Relaxed structures: Si4Ge3Sn

One point defect at a time was put into Si4Ge3Sn: Ge vacancy (site 1 of 2); Sn vacancy; Ge-on-Sn antisite. The perfect cell has 32 atoms. Its lattice was held, and the atoms relaxed.

Si4Ge3Sn (Pmm2), relaxed in r2SCAN (VASP):
{"group": "Pmm2", "cell": {"a": 4.002, "b": 8.016, "c": 5.655}, "sites": [["Ge", "1c", 0.5, 0, 0.0014], ["Ge", "2g", 0, 0.2417, 0.5002], ["Si", "1a", 0, 0, 0.7589], ["Si", "1b", 0, 0.5, 0.7214], ["Si", "2h", 0.5, 0.2364, 0.2591], ["Sn", "1d", 0.5, 0.5, 0.9998]]}

Si4Ge3Sn (Pmm2), relaxed in PBEsol (GPAW):
{"group": "Pmm2", "cell": {"a": 4.007, "b": 8.024, "c": 5.653}, "sites": [["Ge", "1c", 0.5, 0, 0.0009], ["Ge", "2g", 0, 0.2419, 0.5002], ["Si", "1a", 0, 0, 0.7586], ["Si", "1b", 0, 0.5, 0.7224], ["Si", "2h", 0.5, 0.237, 0.2588], ["Sn", "1d", 0.5, 0.5, 0]]}

A neutral Ge vacancy (site 1 of 2) in Si4Ge3Sn (Pmm2), 32-atom cell, spin-polarized, relaxed in r2SCAN (VASP):
31
Lattice="-8.0044 0 -5.6554 8.0044 0 -5.6554 0 -8.0159 -5.6554" pbc="T T T"
Ge 0 -6.082 -14.26
Si -1.965 -6.203 -12.84
Si 1.965 -6.203 -12.84
Sn -2.087 -4.09 -11.358
Sn 2.087 -4.09 -11.358
Si 0 -0.045 -9.982
Si -4.208 -4.08 -9.801
Si 0 -4.078 -9.798
Si 4.208 -4.08 -9.801
Ge 0 -6.162 -8.551
Ge -4.019 -6.127 -8.506
Ge 4.019 -6.127 -8.506
Ge -4.019 -2.029 -8.518
Ge 0 -1.997 -8.548
Ge 4.019 -2.029 -8.518
Si -1.971 -6.159 -7.156
Si 1.971 -6.159 -7.156
Si -6.029 -1.962 -7.176
Si -1.978 -2.006 -7.16
Si 1.978 -2.006 -7.16
Si 6.029 -1.962 -7.176
Ge -6.009 -0.053 -5.703
Ge -2.004 -0.094 -5.711
Ge 2.004 -0.094 -5.711
Ge 6.009 -0.053 -5.703
Sn -1.562 -4.083 -5.608
Sn 1.562 -4.083 -5.608
Si -4.002 -0.067 -4.318
Si 0 -0.097 -4.342
Si 4.002 -0.067 -4.318
Si 0 -1.884 -2.815

A neutral Ge vacancy (site 1 of 2) in Si4Ge3Sn (Pmm2), 32-atom cell, spin-polarized, relaxed in PBEsol (GPAW):
31
Lattice="-8.0141 0 -5.6532 8.0141 0 -5.6532 0 -8.0243 -5.6532" pbc="T T T"
Ge 0 -6.043 -14.305
Si -1.958 -6.197 -12.846
Si 1.958 -6.197 -12.846
Sn -2.084 -4.084 -11.367
Sn 2.084 -4.084 -11.367
Si 0 -0.051 -9.976
Si -4.192 -4.081 -9.797
Si 0 -4.082 -9.799
Si 4.192 -4.081 -9.797
Ge 0 -6.159 -8.534
Ge -4.019 -6.13 -8.497
Ge 4.019 -6.13 -8.497
Ge -4.023 -2.033 -8.505
Ge 0 -2.005 -8.533
Ge 4.023 -2.033 -8.505
Si -6.067 -1.973 -7.206
Si 6.067 -1.973 -7.206
Si -1.971 -6.149 -7.133
Si 1.971 -6.149 -7.133
Si -1.978 -2.016 -7.136
Si 1.978 -2.016 -7.136
Ge -6.023 -0.062 -5.707
Ge -1.997 -0.084 -5.704
Ge 1.997 -0.084 -5.704
Ge 6.023 -0.062 -5.707
Sn -1.56 -4.078 -5.549
Sn 1.56 -4.078 -5.549
Si -4.009 -0.069 -4.319
Si 0 -0.103 -4.318
Si 4.009 -0.069 -4.319
Si 0 -1.996 -2.917

A neutral Sn vacancy in Si4Ge3Sn (Pmm2), 32-atom cell, relaxed in r2SCAN (VASP):
{"group": "Fmm2", "cell": {"a": 16.009, "b": 16.032, "c": 11.311}, "sites": [["Ge", "8b", 0.25, 0.25, 0.1226], ["Ge", "8c", 0, 0.2328, 0.6247], ["Ge", "16e", 0.122, 0.127, 0.8799], ["Ge", "16e", 0.1245, 0.1275, 0.3697], ["Si", "8c", 0, 0.1083, 0.4909], ["Si", "8c", 0, 0.1414, 0.0035], ["Si", "8d", 0.0857, 0, 0.7686], ["Si", "8d", 0.1364, 0, 0.2556], ["Si", "16e", 0.1244, 0.2461, 0.7462], ["Si", "16e", 0.2473, 0.1295, 0.4945], ["Sn", "4a", 0, 0, 0.1254], ["Sn", "8d", 0.225, 0, 0.6283]]}

A neutral Sn vacancy in Si4Ge3Sn (Pmm2), 32-atom cell, relaxed in PBEsol (GPAW):
{"group": "Fmm2", "cell": {"a": 16.028, "b": 16.049, "c": 11.306}, "sites": [["Ge", "8b", 0.25, 0.25, 0.1233], ["Ge", "8c", 0, 0.2287, 0.6237], ["Ge", "16e", 0.122, 0.1265, 0.8803], ["Ge", "16e", 0.1234, 0.1268, 0.3695], ["Si", "8c", 0, 0.0997, 0.493], ["Si", "8c", 0, 0.143, 0.0045], ["Si", "8d", 0.0838, 0, 0.7676], ["Si", "8d", 0.1374, 0, 0.2534], ["Si", "16e", 0.1238, 0.2458, 0.7466], ["Si", "16e", 0.2467, 0.1292, 0.4944], ["Sn", "4a", 0, 0, 0.1245], ["Sn", "8d", 0.2231, 0, 0.6281]]}

A neutral Ge-on-Sn antisite in Si4Ge3Sn (Pmm2), 32-atom cell, relaxed in r2SCAN (VASP):
{"group": "Fmm2", "cell": {"a": 16.009, "b": 16.032, "c": 11.311}, "sites": [["Ge", "4a", 0, 0, 0.626], ["Ge", "8b", 0.25, 0.25, 0.1241], ["Ge", "8c", 0, 0.2481, 0.6247], ["Ge", "16e", 0.1238, 0.1282, 0.8727], ["Ge", "16e", 0.1242, 0.1279, 0.3772], ["Si", "8c", 0, 0.1251, 0.5027], ["Si", "8c", 0, 0.1329, 0.9953], ["Si", "8d", 0.1187, 0, 0.7566], ["Si", "8d", 0.126, 0, 0.2643], ["Si", "16e", 0.1244, 0.2494, 0.2467], ["Si", "16e", 0.2493, 0.1312, 0.9944], ["Sn", "4a", 0, 0, 0.1251], ["Sn", "8d", 0.2484, 0, 0.6249]]}

A neutral Ge-on-Sn antisite in Si4Ge3Sn (Pmm2), 32-atom cell, relaxed in PBEsol (GPAW):
{"group": "Fmm2", "cell": {"a": 16.028, "b": 16.049, "c": 11.306}, "sites": [["Ge", "4a", 0, 0, 0.6257], ["Ge", "8b", 0.25, 0.25, 0.1244], ["Ge", "8c", 0, 0.2482, 0.6248], ["Ge", "16e", 0.1239, 0.1281, 0.8727], ["Ge", "16e", 0.1242, 0.1279, 0.3772], ["Si", "8c", 0, 0.1251, 0.5025], ["Si", "8c", 0, 0.1326, 0.9954], ["Si", "8d", 0.1189, 0, 0.7565], ["Si", "8d", 0.1259, 0, 0.2638], ["Si", "16e", 0.1245, 0.2494, 0.2468], ["Si", "16e", 0.2493, 0.1309, 0.9945], ["Sn", "4a", 0, 0, 0.125], ["Sn", "8d", 0.2484, 0, 0.6249]]}
